Relaxed structures: Sc2BiSbO6

In Sc2BiSbO6, every Bi atom was replaced by P or In. Each began in the structure of Sc2BiSbO6, and the atoms and the lattice relaxed within its symmetry.

Sc2BiSbO6 (R3), relaxed in r2SCAN (VASP):
{"group": "R3", "cell": {"a": 5.835, "c": 14.769}, "sites": [["Bi", "3a", 0, 0, 0.2898], ["O", "9b", 0.1375, 0.3654, 0.555], ["O", "9b", 0.1392, 0.7797, 0.0578], ["Sb", "3a", 0, 0, 0.7989], ["Sc", "3a", 0, 0, 0.0007], ["Sc", "3a", 0, 0, 0.4947]]}

Sc2BiSbO6 (R3), relaxed in WC (SIESTA):
{"group": "R3", "cell": {"a": 5.717, "c": 14.221}, "sites": [["Bi", "3a", 0, 0, 0.7242], ["O", "9b", 0.0225, 0.5966, 0.2703], ["O", "9b", 0.031, 0.4308, 0.7744], ["Sb", "3a", 0, 0, 0.2166], ["Sc", "3a", 0, 0, 0.5039], ["Sc", "3a", 0, 0, 0.9992]]}

Sc2SbPO6 (R3m), relaxed in PBEsol (VASP):
{"group": "R3m", "cell": {"a": 5.755, "c": 15.05}, "sites": [["O", "9b", 0.1827, 0.3655, 0.5533], ["O", "9b", 0.1909, 0.3818, 0.0487], ["P", "3a", 0, 0, 0.3239], ["Sb", "3a", 0, 0, 0.7982], ["Sc", "3a", 0, 0, 0.5034], ["Sc", "3a", 0, 0, 0.9906]]}

Sc2SbPO6 (R3m), relaxed in HSE06 (VASP):
{"group": "R3m", "cell": {"a": 5.763, "c": 15.285}, "sites": [["O", "9b", 0.183, 0.366, 0.5525], ["O", "9b", 0.1917, 0.3834, 0.0484], ["P", "3a", 0, 0, 0.3262], ["Sb", "3a", 0, 0, 0.8006], ["Sc", "3a", 0, 0, 0.5032], ["Sc", "3a", 0, 0, 0.9895]]}

Sc2SbPO6 (R3m), relaxed in WC (SIESTA):
{"group": "R3m", "cell": {"a": 5.749, "c": 14.965}, "sites": [["O", "9b", 0.0306, 0.5153, 0.7789], ["O", "9b", 0.0463, 0.5231, 0.2836], ["P", "3a", 0, 0, 0.6781], ["Sb", "3a", 0, 0, 0.2058], ["Sc", "3a", 0, 0, 0.0101], ["Sc", "3a", 0, 0, 0.4963]]}

Sc2InSbO6 (R3), relaxed in PBEsol (VASP):
{"group": "R3", "cell": {"a": 5.535, "c": 14.246}, "sites": [["In", "3a", 0, 0, 0.2829], ["O", "9b", 0.0473, 0.3672, 0.5583], ["O", "9b", 0.0767, 0.7184, 0.0626], ["Sb", "3a", 0, 0, 0.781], ["Sc", "3a", 0, 0, 0.4964], ["Sc", "3a", 0, 0, 0.9991]]}

Sc2InSbO6 (R3), relaxed in HSE06 (VASP):
{"group": "R3", "cell": {"a": 5.548, "c": 14.311}, "sites": [["In", "3a", 0, 0, 0.716], ["O", "9b", 0.0104, 0.2962, 0.1093], ["O", "9b", 0.0259, 0.6125, 0.2711], ["Sb", "3a", 0, 0, 0.2155], ["Sc", "3a", 0, 0, 0.5053], ["Sc", "3a", 0, 0, 0.9998]]}

Sc2InSbO6 (R3), relaxed in WC (SIESTA):
{"group": "R3", "cell": {"a": 5.555, "c": 14.25}, "sites": [["In", "3a", 0, 0, 0.7191], ["O", "9b", 0.019, 0.3032, 0.1069], ["O", "9b", 0.024, 0.6111, 0.2702], ["Sb", "3a", 0, 0, 0.2227], ["Sc", "3a", 0, 0, 0.0015], ["Sc", "3a", 0, 0, 0.5031]]}

Sc2InSbO6 (R3), held on the lattice of Sc2BiSbO6, relaxed in r2SCAN (VASP):
{"group": "R3", "cell": {"a": 5.833, "c": 14.763}, "sites": [["In", "3a", 0, 0, 0.7144], ["O", "9b", 0.0097, 0.2882, 0.1114], ["O", "9b", 0.0281, 0.5931, 0.2733], ["Sb", "3a", 0, 0, 0.2021], ["Sc", "3a", 0, 0, 0.5135], ["Sc", "3a", 0, 0, 0.9939]]}

Sc2InSbO6 (R3), held on the lattice of Sc2BiSbO6, relaxed in PBEsol (VASP):
{"group": "R3", "cell": {"a": 5.744, "c": 14.379}, "sites": [["In", "3a", 0, 0, 0.7167], ["O", "9b", 0.0119, 0.2936, 0.11], ["O", "9b", 0.027, 0.6073, 0.2718], ["Sb", "3a", 0, 0, 0.2109], ["Sc", "3a", 0, 0, 0.5085], ["Sc", "3a", 0, 0, 0.9964]]}

Sc2InSbO6 (R3), held on the lattice of Sc2BiSbO6, relaxed in HSE06 (VASP):
{"group": "R3", "cell": {"a": 5.846, "c": 14.965}, "sites": [["In", "3a", 0, 0, 0.713], ["O", "9b", 0.0084, 0.2872, 0.1116], ["O", "9b", 0.0285, 0.5868, 0.2742], ["Sb", "3a", 0, 0, 0.1976], ["Sc", "3a", 0, 0, 0.5171], ["Sc", "3a", 0, 0, 0.9928]]}

Sc2InSbO6 (R3), held on the lattice of Sc2BiSbO6, relaxed in WC (SIESTA):
{"group": "R3", "cell": {"a": 5.717, "c": 14.222}, "sites": [["In", "3a", 0, 0, 0.7194], ["O", "9b", 0.0175, 0.3, 0.1078], ["O", "9b", 0.0256, 0.6109, 0.2708], ["Sb", "3a", 0, 0, 0.2191], ["Sc", "3a", 0, 0, 0.505], ["Sc", "3a", 0, 0, 0.9986]]}
